Relaxed structures: Mn2FeNi

In Mn2FeNi, one Fe atom in 8 was replaced by Cu or Ru. All runs used one cell of 32 atoms, in which the atoms and the lattice relaxed.

Mn2FeNi (P4/mmm), spin-polarized, relaxed in r2SCAN:
{"group": "P4/mmm", "cell": {"a": 2.873, "c": 5.833}, "sites": [["Fe", "1d", 0.5, 0.5, 0.5], ["Mn", "2g", 0, 0, 0.2551], ["Ni", "1c", 0.5, 0.5, 0]]}

Cu substituting for Fe in Mn2FeNi (P4/mmm), 1 in 8, spin-polarized, relaxed in r2SCAN (doubtful):
{"group": "I4/mmm", "cell": {"a": 8.13, "c": 11.773}, "sites": [["Cu", "2a", 0, 0, 0], ["Fe", "2b", 0, 0, 0.5], ["Fe", "4c", 0, 0.5, 0], ["Fe", "8h", 0.2498, 0.2498, 0.5], ["Mn", "16n", 0, 0.2506, 0.3777], ["Mn", "16n", 0, 0.2519, 0.1243], ["Ni", "4d", 0, 0.5, 0.25], ["Ni", "4e", 0, 0, 0.2532], ["Ni", "8f", 0.25, 0.25, 0.25]]}

Cu substituting for Fe in Mn2FeNi (P4/mmm), 1 in 8, spin-polarized, relaxed in PBEsol:
{"group": "I4/mmm", "cell": {"a": 8.011, "c": 11.27}, "sites": [["Cu", "2b", 0, 0, 0.5], ["Fe", "2a", 0, 0, 0], ["Fe", "4c", 0, 0.5, 0], ["Fe", "8h", 0.2496, 0.2496, 0.5], ["Mn", "16n", 0, 0.2497, 0.1215], ["Mn", "16n", 0, 0.2526, 0.3768], ["Ni", "4d", 0, 0.5, 0.25], ["Ni", "4e", 0, 0, 0.2489], ["Ni", "8f", 0.25, 0.25, 0.25]]}

Ru substituting for Fe in Mn2FeNi (P4/mmm), 1 in 8, spin-polarized, relaxed in r2SCAN:
{"group": "I4/mmm", "cell": {"a": 8.167, "c": 11.706}, "sites": [["Fe", "2b", 0, 0, 0.5], ["Fe", "4c", 0, 0.5, 0], ["Fe", "8h", 0.25, 0.25, 0.5], ["Mn", "16n", 0, 0.2494, 0.3779], ["Mn", "16n", 0, 0.2543, 0.1246], ["Ni", "4d", 0, 0.5, 0.25], ["Ni", "4e", 0, 0, 0.25], ["Ni", "8f", 0.25, 0.25, 0.25], ["Ru", "2a", 0, 0, 0]]}

Ru substituting for Fe in Mn2FeNi (P4/mmm), 1 in 8, spin-polarized, relaxed in PBEsol:
{"group": "I4/mmm", "cell": {"a": 8.051, "c": 11.218}, "sites": [["Fe", "2a", 0, 0, 0], ["Fe", "4c", 0, 0.5, 0], ["Fe", "8h", 0.25, 0.25, 0], ["Mn", "16n", 0, 0.2492, 0.1212], ["Mn", "16n", 0, 0.2552, 0.3755], ["Ni", "4d", 0, 0.5, 0.25], ["Ni", "4e", 0, 0, 0.25], ["Ni", "8f", 0.25, 0.25, 0.25], ["Ru", "2b", 0, 0, 0.5]]}
